Computed properties of Au2ZnGa3 (P42/mcm)

Au2ZnGa3 was derived from AuAl2 (Fm-3m) by replacing 25% of the Al by Zn in an ordered pattern, then replacing Al by Ga, then rearranging the Zn and Ga atoms into a pattern of space group P42/mcm.

The geometry is from r2SCAN (our DFT code, 500 eV cutoff) under symmetry constraints. Values from the machine-learned potential PET-OMAD-S follow a separate relaxation.

Computing times, on virtual CPUs of a shared AMD EPYC server
Method | k-points | One run
r2SCAN (our DFT code) | 5×5×5 | 44 s on 1 CPU
r2SCAN (VASP) | 5×5×5 | not given
OFR2 (VASP) | 5×5×5 | not given
r2SCAN+SOC (our DFT code) | 5×5×5 | 3 min on 2 CPUs
HSE06 (our DFT code) | 5×5×5 | 1.7 min on 6 CPUs
PET-OMAD-S | n/a | under 1 s on 1 CPU
One run is the wall time to compute the 12-atom cell from scratch, at fixed geometry with those k-points, plus any analysis of its bands, orbitals and charges, which differs between methods.

The density of states is a broadened average over interpolated bands, and can be 20% or more from the value at the Fermi level itself. The k-mesh alone can make changes of about 3% in the density of states, so its trend here is hardly resolved.

Formation energy (eV/atom): r2SCAN gives −0.208, PET-OMAD-S gives −0.222
Volume per atom (Å³): r2SCAN gives 18.69, PET-OMAD-S gives 18.40
Bulk modulus (GPa): PET-OMAD-S gives 86
Density of states within 0.4 eV of E_F (states/eV per atom): r2SCAN gives 0.34

It has no band gap in r2SCAN. It has none in HSE06 either.

At 0 K, PET-OMAD-S finds no imaginary vibration at the zone centre. In r2SCAN another ordering, of space group Pn-3m, lies 8 meV/atom lower.

data_Au2ZnGa3
_symmetry_space_group_name_H-M 'P42/mcm'
_symmetry_Int_Tables_number 132
_cell_length_a 5.999
_cell_length_b 5.999
_cell_length_c 6.231
_cell_angle_alpha 90
_cell_angle_beta 90
_cell_angle_gamma 90
loop_
_atom_site_label
_atom_site_fract_x
_atom_site_fract_y
_atom_site_fract_z
Zn1 0 0 0.25
Ga1 0.5 0.5 0.25
Ga2 0 0.5 0.25
Au1 0.2501 0.2501 0